Relaxed structures: Fe6AlSnC2

The Sn and Al atoms of Fe6AlSnC2 were arranged in different patterns on the sites that they share. All patterns used one cell of 20 atoms with 4 of these sites, and the atoms and the lattice relaxed.

Fe6AlSnC2 (I4/mmm), spin-polarized, relaxed in r2SCAN:
{"group": "I4/mmm", "cell": {"a": 5.438, "c": 7.686}, "sites": [["Al", "2b", 0, 0, 0.5], ["C", "4d", 0, 0.5, 0.25], ["Fe", "4c", 0, 0.5, 0], ["Fe", "8f", 0.25, 0.25, 0.25], ["Sn", "2a", 0, 0, 0]]}

Fe6AlSnC2 (started in I4/mmm), spin-polarized, relaxed in PBEsol:
{"group": "Fm-3m", "cell": {"a": 7.474}, "sites": [["Al", "4b", 0, 0, 0.5], ["C", "8c", 0.25, 0.25, 0.25], ["Fe", "24d", 0, 0.25, 0.25], ["Sn", "4a", 0, 0, 0]]}

Fe6AlSnC2 (P4/mmm), P4/mmm order with 67% unlike pairs, spin-polarized, relaxed in r2SCAN:
{"group": "P4/mmm", "cell": {"a": 5.435, "c": 3.841}, "sites": [["Al", "1c", 0.5, 0.5, 0], ["C", "2e", 0, 0.5, 0.5], ["Fe", "2f", 0, 0.5, 0], ["Fe", "4k", 0.258, 0.258, 0.5], ["Sn", "1a", 0, 0, 0]]}

Fe6AlSnC2 (P4/mmm), P4/mmm order with 67% unlike pairs, spin-polarized, relaxed in PBEsol:
{"group": "P4/mmm", "cell": {"a": 5.285, "c": 3.733}, "sites": [["Al", "1c", 0.5, 0.5, 0], ["C", "2e", 0, 0.5, 0.5], ["Fe", "2f", 0, 0.5, 0], ["Fe", "4k", 0.2566, 0.2566, 0.5], ["Sn", "1a", 0, 0, 0]]}

Fe6AlSnC2 (P4/mmm), P4/mmm order with 33% unlike pairs, spin-polarized, relaxed in r2SCAN:
{"group": "P4/mmm", "cell": {"a": 3.846, "c": 7.67}, "sites": [["Al", "1b", 0, 0, 0.5], ["C", "2h", 0.5, 0.5, 0.2529], ["Fe", "1c", 0.5, 0.5, 0], ["Fe", "1d", 0.5, 0.5, 0.5], ["Fe", "4i", 0, 0.5, 0.2589], ["Sn", "1a", 0, 0, 0]]}

Fe6AlSnC2 (P4/mmm), P4/mmm order with 33% unlike pairs, spin-polarized, relaxed in PBEsol (doubtful):
{"group": "P4/mmm", "cell": {"a": 3.741, "c": 7.475}, "sites": [["Al", "1b", 0, 0, 0.5], ["C", "2h", 0.5, 0.5, 0.2522], ["Fe", "1c", 0.5, 0.5, 0], ["Fe", "1d", 0.5, 0.5, 0.5], ["Fe", "4i", 0, 0.5, 0.2595], ["Sn", "1a", 0, 0, 0]]}
